Relaxed structures: CaCdCl4

Sheets with different numbers of (100) layers were taken from layered CaCdCl4, stacked as in the bulk. Indices refer to the conventional cell of the ordered crystal (C2/m). On the hexagonal axes of the simpler crystal in which Ca and Cd aren't told apart, (100) is of the type {0001}. Each sheet stands free in vacuum, and its atoms and in-plane lattice relaxed.

CaCdCl4 (C2/m), relaxed in PBE+D3(BJ) (Quantum ESPRESSO):
{"group": "C2/m", "cell": {"a": 11.777, "b": 3.978, "c": 6.854, "beta": 101.24}, "sites": [["Ca", "2d", 0, 0.5, 0.5], ["Cd", "2a", 0, 0, 0], ["Cl", "4i", 0.1231, 0.5, 0.8842], ["Cl", "4i", 0.1247, 0, 0.3687]]}

A sheet of CaCdCl4 (C2/m), 1 layer, relaxed in PBE+D3(BJ) (Quantum ESPRESSO):
6
Lattice="6.8162 0 0 0 3.9625 0 0 0 15.8807" pbc="T T F"
Cl 2.229 0 6.481
Cl 5.745 1.981 6.492
Cd 0 0 7.94
Ca 3.408 1.981 7.94
Cl 4.587 0 9.4
Cl 1.071 1.981 9.389

A sheet of CaCdCl4 (C2/m), 2 layers, relaxed in PBE+D3(BJ) (Quantum ESPRESSO):
12
Lattice="6.8326 0 0 0 3.9689 0 0 0 21.6216" pbc="T T F"
Cl 2.244 0 6.451
Cl 5.747 1.984 6.452
Cd 0 0 7.885
Ca 3.414 1.984 7.917
Cl 1.061 1.984 9.326
Cl 4.608 0 9.353
Cl 0.086 0 12.296
Cl 3.372 1.984 12.268
Ca 4.566 0 13.704
Cd 1.147 1.984 13.737
Cl 2.233 0 15.169
Cl 5.736 1.984 15.171
